Relaxed structures: Sc2Ti2Sn2N

Films of Sc2Ti2Sn2N with (001) faces were cut to different thicknesses. Each has the bulk's composition, and bare surfaces. Indices refer to the conventional cell of the ordered crystal (I4/mmm). The in-plane lattice was held at the bulk's, and all atoms relaxed.

Sc2Ti2Sn2N (I4/mmm), relaxed in PBEsol (VASP):
{"group": "I4/mmm", "cell": {"a": 4.133, "c": 14.702}, "sites": [["N", "2a", 0, 0, 0], ["Sc", "4e", 0, 0, 0.1548], ["Sn", "4e", 0, 0, 0.3587], ["Ti", "4c", 0, 0.5, 0]]}

Sc2Ti2Sn2N (I4/mmm), relaxed in WC (SIESTA):
{"group": "I4/mmm", "cell": {"a": 4.149, "c": 14.742}, "sites": [["N", "2a", 0, 0, 0], ["Sc", "4e", 0, 0, 0.1546], ["Sn", "4e", 0, 0, 0.3584], ["Ti", "4c", 0, 0.5, 0]]}

The (001) surface of Sc2Ti2Sn2N (I4/mmm), 7.4 Å film, relaxed in r2SCAN (VASP):
7
Lattice="4.1731 0 0 0 4.1731 0 0 0 17.5501" pbc="T T F"
Sn 0 0 6.604
Sc 2.087 2.087 6.555
Ti 2.087 0 8.775
Ti 0 2.087 8.775
N 2.087 2.087 8.775
Sn 0 0 10.946
Sc 2.087 2.087 10.995

The (001) surface of Sc2Ti2Sn2N (I4/mmm), 7.4 Å film, relaxed in PBEsol (VASP):
7
Lattice="4.1332 0 0 0 4.1332 0 0 0 17.5501" pbc="T T F"
Sn 0 0 6.629
Sc 2.067 2.067 6.578
Ti 2.067 0 8.775
Ti 0 2.067 8.775
N 2.067 2.067 8.775
Sn 0 0 10.921
Sc 2.067 2.067 10.972

The (001) surface of Sc2Ti2Sn2N (I4/mmm), 7.4 Å film, relaxed in WC (SIESTA):
7
Lattice="4.1491 0 0 0 4.1491 0 0 0 17.5501" pbc="T T F"
Sn 0 0 6.612
Sc 2.075 2.075 6.577
Ti 2.075 0 8.775
Ti 0 2.075 8.775
N 2.075 2.075 8.775
Sn 0 0 10.938
Sc 2.075 2.075 10.973

The (001) surface of Sc2Ti2Sn2N (I4/mmm), 14.7 Å film, relaxed in r2SCAN (VASP):
14
Lattice="4.1731 0 0 0 4.1731 0 0 0 24.9014" pbc="T T F"
Sc 2.087 2.087 6.515
Sn 0 0 6.569
Ti 2.087 0 8.74
Ti 0 2.087 8.74
N 2.087 2.087 8.739
Sn 0 0 10.831
Sc 2.087 2.087 11.039
Sc 0 0 13.862
Sn 2.087 2.087 14.07
N 0 0 16.163
Ti 2.087 0 16.162
Ti 0 2.087 16.162
Sn 2.087 2.087 18.333
Sc 0 0 18.387

The (001) surface of Sc2Ti2Sn2N (I4/mmm), 14.7 Å film, relaxed in PBEsol (VASP):
14
Lattice="4.1332 0 0 0 4.1332 0 0 0 24.9014" pbc="T T F"
Sn 0 0 6.634
Sc 2.067 2.067 6.577
Ti 2.067 0 8.775
Ti 0 2.067 8.775
N 2.067 2.067 8.783
Sn 0 0 10.848
Sc 2.067 2.067 11.052
Sc 0 0 13.849
Sn 2.067 2.067 14.054
N 0 0 16.118
Ti 2.067 0 16.126
Ti 0 2.067 16.126
Sc 0 0 18.325
Sn 2.067 2.067 18.267

The (001) surface of Sc2Ti2Sn2N (I4/mmm), 14.7 Å film, relaxed in WC (SIESTA):
14
Lattice="4.1491 0 0 0 4.1491 0 0 0 24.9014" pbc="T T F"
Sn 0 0 6.609
Sc 2.075 2.075 6.567
Ti 2.075 0 8.767
Ti 0 2.075 8.767
N 2.075 2.075 8.775
Sn 0 0 10.849
Sc 2.075 2.075 11.047
Sc 0 0 13.855
Sn 2.075 2.075 14.052
N 0 0 16.126
Ti 2.075 0 16.134
Ti 0 2.075 16.134
Sc 0 0 18.334
Sn 2.075 2.075 18.293

The (001) surface of Sc2Ti2Sn2N (I4/mmm), 22.1 Å film, relaxed in r2SCAN (VASP):
21
Lattice="4.1731 0 0 0 4.1731 0 0 0 32.2528" pbc="T T F"
Sc 2.087 2.087 6.439
Sn 0 0 6.493
Ti 2.087 0 8.664
Ti 0 2.087 8.664
N 2.087 2.087 8.667
Sn 0 0 10.766
Sc 2.087 2.087 10.967
Sc 0 0 13.81
Sn 2.087 2.087 14.023
N 0 0 16.126
Ti 2.087 0 16.126
Ti 0 2.087 16.126
Sn 2.087 2.087 18.23
Sc 0 0 18.443
Sc 2.087 2.087 21.286
Sn 0 0 21.487
Ti 2.087 0 23.589
Ti 0 2.087 23.589
N 2.087 2.087 23.586
Sn 0 0 25.76
Sc 2.087 2.087 25.813

The (001) surface of Sc2Ti2Sn2N (I4/mmm), 22.1 Å film, relaxed in PBEsol (VASP):
21
Lattice="4.1332 0 0 0 4.1332 0 0 0 32.2528" pbc="T T F"
Sn 0 0 6.633
Sc 2.067 2.067 6.577
Ti 2.067 0 8.774
Ti 0 2.067 8.774
N 2.067 2.067 8.783
Sn 0 0 10.85
Sc 2.067 2.067 11.047
Sc 0 0 13.845
Sn 2.067 2.067 14.052
N 0 0 16.126
Ti 2.067 0 16.126
Ti 0 2.067 16.126
Sn 2.067 2.067 18.2
Sc 0 0 18.407
Sc 2.067 2.067 21.206
Sn 0 0 21.403
Ti 2.067 0 23.479
Ti 0 2.067 23.479
N 2.067 2.067 23.47
Sn 0 0 25.62
Sc 2.067 2.067 25.676

The (001) surface of Sc2Ti2Sn2N (I4/mmm), 22.1 Å film, relaxed in WC (SIESTA):
21
Lattice="4.1491 0 0 0 4.1491 0 0 0 32.2528" pbc="T T F"
Sn 0 0 6.598
Sc 2.075 2.075 6.557
Ti 2.075 0 8.756
Ti 0 2.075 8.756
N 2.075 2.075 8.765
Sn 0 0 10.842
Sc 2.075 2.075 11.032
Sc 0 0 13.842
Sn 2.075 2.075 14.042
N 0 0 16.126
Ti 2.075 0 16.126
Ti 0 2.075 16.126
Sn 2.075 2.075 18.211
Sc 0 0 18.411
Sc 2.075 2.075 21.221
Sn 0 0 21.411
Ti 2.075 0 23.497
Ti 0 2.075 23.497
N 2.075 2.075 23.488
Sn 0 0 25.655
Sc 2.075 2.075 25.696
